Relaxed structures: RuSi

The crystal structure of RuSi was changed from CsCl type to Pnma or zinc blende. The composition was held, and the atoms and the lattice relaxed within each structure's symmetry.

RuSi (Pm-3m), relaxed in r2SCAN-L (VASP):
{"group": "Pm-3m", "cell": {"a": 2.93}, "sites": [["Ru", "1a", 0, 0, 0], ["Si", "1b", 0.5, 0.5, 0.5]]}

RuSi (Pnma), relaxed in r2SCAN (our DFT code):
{"group": "Pnma", "cell": {"a": 5.734, "b": 2.963, "c": 6.323}, "sites": [["Ru", "4c", 0.0116, 0.25, 0.8037], ["Si", "4c", 0.1822, 0.25, 0.4467]]}

RuSi (Pnma), relaxed in LDA (VASP):
{"group": "Pnma", "cell": {"a": 5.722, "b": 2.924, "c": 6.289}, "sites": [["Ru", "4c", 0.0116, 0.25, 0.8042], ["Si", "4c", 0.1837, 0.25, 0.4476]]}

RuSi (Pnma), relaxed in r2SCAN-L (VASP):
{"group": "Pnma", "cell": {"a": 5.745, "b": 2.987, "c": 6.351}, "sites": [["Ru", "4c", 0.0111, 0.25, 0.8032], ["Si", "4c", 0.1822, 0.25, 0.4466]]}

RuSi (F-43m), unstable to distortion according to a learned potential, relaxed in LDA (VASP):
{"group": "F-43m", "cell": {"a": 5.241}, "sites": [["Ru", "4a", 0, 0, 0], ["Si", "4d", 0.25, 0.25, 0.75]]}

RuSi (F-43m), unstable to distortion according to a learned potential, relaxed in r2SCAN-L (VASP):
{"group": "F-43m", "cell": {"a": 5.308}, "sites": [["Ru", "4a", 0, 0, 0], ["Si", "4d", 0.25, 0.25, 0.75]]}
